Relaxed structures: SbGaSe2Te

In SbGaSe2Te, every Sb atom was replaced by As, In or Bi. Each began in the structure of SbGaSe2Te, and the atoms and the lattice relaxed within its symmetry.

SbGaSe2Te (Cm), relaxed in rev-vdW-DF2 (VASP):
{"group": "Cm", "cell": {"a": 19.077, "b": 3.976, "c": 6.981, "beta": 96.79}, "sites": [["Ga", "2a", 0.0855, 0.5, 0.1986], ["Ga", "2a", 0.4023, 0.5, 0.2987], ["Sb", "2a", 0.0857, 0, 0.6951], ["Sb", "2a", 0.4006, 0, 0.8023], ["Se", "2a", 0.1579, 0, 0.3705], ["Se", "2a", 0.1626, 0.5, 0.9024], ["Se", "2a", 0.4907, 0, 0.4623], ["Se", "2a", 0.4987, 0.5, 0.0297], ["Te", "2a", 0.3112, 0.5, 0.5912], ["Te", "2a", 0.3176, 0, 0.1201]]}

SbGaSe2Te (Cm), relaxed in optB88-vdW (SIESTA):
{"group": "Cm", "cell": {"a": 19.368, "b": 4.044, "c": 7.126, "beta": 96.87}, "sites": [["Ga", "2a", 0.0863, 0.5, 0.1986], ["Ga", "2a", 0.4006, 0.5, 0.3011], ["Sb", "2a", 0.0863, 0, 0.696], ["Sb", "2a", 0.4001, 0, 0.803], ["Se", "2a", 0.1579, 0, 0.3698], ["Se", "2a", 0.1628, 0.5, 0.902], ["Se", "2a", 0.4905, 0, 0.4609], ["Se", "2a", 0.4995, 0.5, 0.0273], ["Te", "2a", 0.3111, 0.5, 0.5934], ["Te", "2a", 0.3177, 0, 0.1189]]}

AsGaSe2Te (Cm), relaxed in optB88-vdW (SIESTA):
{"group": "Cm", "cell": {"a": 19.235, "b": 3.922, "c": 6.889, "beta": 97.01}, "sites": [["As", "2a", 0.1067, 0.5, 0.1985], ["As", "2a", 0.409, 0.5, 0.3065], ["Ga", "2a", 0.0907, 0, 0.7012], ["Ga", "2a", 0.4207, 0, 0.8023], ["Se", "2a", 0.0019, 0, 0.9803], ["Se", "2a", 0.0083, 0.5, 0.5229], ["Se", "2a", 0.34, 0, 0.111], ["Se", "2a", 0.3434, 0.5, 0.6191], ["Te", "2a", 0.1808, 0.5, 0.8849], ["Te", "2a", 0.1858, 0, 0.4024]]}

InGaSe2Te (Cm), unstable to distortion according to a learned potential, relaxed in optB88-vdW (SIESTA):
{"group": "Cm", "cell": {"a": 19.601, "b": 3.954, "c": 7.127, "beta": 98.54}, "sites": [["Ga", "2a", 0.1144, 0, 0.6706], ["Ga", "2a", 0.3973, 0, 0.8325], ["In", "2a", 0.0912, 0.5, 0.1898], ["In", "2a", 0.4187, 0.5, 0.3107], ["Se", "2a", 0.0137, 0.5, 0.4986], ["Se", "2a", 0.3378, 0, 0.1211], ["Se", "2a", 0.347, 0.5, 0.6294], ["Se", "2a", 0.4996, 0.5, 0.0024], ["Te", "2a", 0.1779, 0.5, 0.8879], ["Te", "2a", 0.1897, 0, 0.3862]]}

BiGaSe2Te (Cm), relaxed in optB88-vdW (SIESTA):
{"group": "Cm", "cell": {"a": 21.779, "b": 4.214, "c": 6.835, "beta": 91.99}, "sites": [["Bi", "2a", 0.0802, 0, 0.2608], ["Bi", "2a", 0.4073, 0, 0.2407], ["Ga", "2a", 0.1256, 0.5, 0.7096], ["Ga", "2a", 0.3597, 0.5, 0.806], ["Se", "2a", 0.0252, 0.5, 0.5254], ["Se", "2a", 0.152, 0.5, 0.0595], ["Se", "2a", 0.1767, 0, 0.5623], ["Se", "2a", 0.4636, 0.5, 0.9676], ["Te", "2a", 0.2977, 0, 0.9607], ["Te", "2a", 0.3247, 0.5, 0.4365]]}

AsGaSe2Te (Cm), held on the lattice of SbGaSe2Te, relaxed in rev-vdW-DF2 (VASP):
{"group": "Cm", "cell": {"a": 19.077, "b": 3.976, "c": 6.981, "beta": 96.78}, "sites": [["As", "2a", 0.0882, 0, 0.6873], ["As", "2a", 0.3968, 0, 0.8075], ["Ga", "2a", 0.0776, 0.5, 0.1995], ["Ga", "2a", 0.4103, 0.5, 0.2972], ["Se", "2a", 0.1534, 0, 0.3813], ["Se", "2a", 0.1546, 0.5, 0.88], ["Se", "2a", 0.4921, 0, 0.4719], ["Se", "2a", 0.4974, 0.5, 0.0255], ["Te", "2a", 0.3199, 0.5, 0.6048], ["Te", "2a", 0.3223, 0, 0.116]]}

AsGaSe2Te (Cm), held on the lattice of SbGaSe2Te, relaxed in optB88-vdW (SIESTA):
{"group": "Cm", "cell": {"a": 19.349, "b": 4.044, "c": 7.128, "beta": 96.96}, "sites": [["As", "2a", 0.0916, 0, 0.6897], ["As", "2a", 0.3935, 0, 0.8046], ["Ga", "2a", 0.0765, 0.5, 0.2031], ["Ga", "2a", 0.4109, 0.5, 0.2952], ["Se", "2a", 0.1544, 0, 0.383], ["Se", "2a", 0.1567, 0.5, 0.8802], ["Se", "2a", 0.491, 0, 0.4705], ["Se", "2a", 0.4986, 0.5, 0.0277], ["Te", "2a", 0.318, 0.5, 0.6025], ["Te", "2a", 0.3215, 0, 0.1142]]}
